Computed properties of BiSb3SeTe5 (Pm)

This crystal was derived from Sb4SeTe5 (P2/m; itself made from Sb2Te3 by substitution) by replacing 25% of the Sb by Bi in an ordered pattern.

VASP relaxed the cell in r2SCAN+D3(BJ), with PBE PAW potentials (Se, Sb, Te, Bi_d), a 450 eV cutoff, Gaussian smearing of 0.02 eV. A copy was also relaxed with the hybrid HSE06+D3 (VASP) and rev-vdW-DF2 (VASP).

Computing times, on virtual CPUs of a shared AMD EPYC server
Method | k-points | One run
r2SCAN+D3(BJ) (VASP) | 4×6×3 | 4.4 min on 2 CPUs
rev-vdW-DF2 (VASP) | 4×6×3 | 2.6 min on 4 CPUs
HSE06+D3 (VASP) | 2×3×2 | 8.4 min on 8 CPUs
B3LYP (VASP) | 2×4×2 | 3.1 min on 16 CPUs
One run is the wall time to compute the 10-atom cell from scratch, at fixed geometry with those k-points, plus any analysis of its bands, orbitals and charges, which differs between methods. Semilocal runs correct the energies, forces and stresses of HSE06+D3 (VASP) for a coarse k-mesh, and a single run's time leaves them out.

Spin-orbit coupling is left out of the properties listed below, though the crystal holds Bi, Sb and Te. Optical values are for the mean permittivity over polarisations, from direct transitions, broadened by 0.1 eV or more, and lack excitons, local fields and phonons. They have a k-mesh of their own (6×8×4), which can leave them a few per cent off. The onset of absorption is not the band gap. In tests on known crystals, it was typically 23% too low in PBEsol and 8% too low in r2SCAN. HSE06+D3 (VASP): In tests on layered crystals, this functional mostly had a layer's own lattice within 1%, but put the layers 2 to 3% too far apart. The HSE06+D3 k-mesh is coarse, which can put its gap about 0.1 eV off.

Property | r2SCAN+D3(BJ) | HSE06+D3 | rev-vdW-DF2
Band gap (eV) | 0.27 | 0.41 | 0.00
Formation energy (eV/atom) | −0.193 | n/a | −0.178
Volume per atom (Å³) | 32.39 | 31.91 | 32.32
Onset of strong absorption (10 per μm), in eV | 1.02 | n/a | n/a
Reflectance at 589 nm (%) | 64.7 | n/a | 74.8
Refractive index at 589 nm | 5.67 | n/a | 3.89

The r2SCAN+D3(BJ) gap is so narrow that the bands may be crossed or inverted. The hybrid B3LYP in the program VASP disagrees on the band gap, giving 0.79 eV.

Its r2SCAN+D3(BJ) energy of mixing from Sb4SeTe5 and Bi4SeTe5 in the P2/m structure is +3 meV/atom.

The crystal is monoclinic (Pm). Its primitive cell in fractional coordinates:
a, b, c = 7.381, 4.263, 10.581 Å; α, β, γ = 90°, 103.35°, 90°
Se 0.0003 0 0.0009
Bi 0.6145 0 0.8136
Sb 0.3932 0 0.1947
Sb 0.0963 0.5 0.818
Sb 0.899 0.5 0.1747
Te 0.7848 0 0.3414
Te 0.2088 0 0.6553
Te 0.2824 0.5 0.359
Te 0.7231 0.5 0.6381
Te 0.4976 0.5 0.0043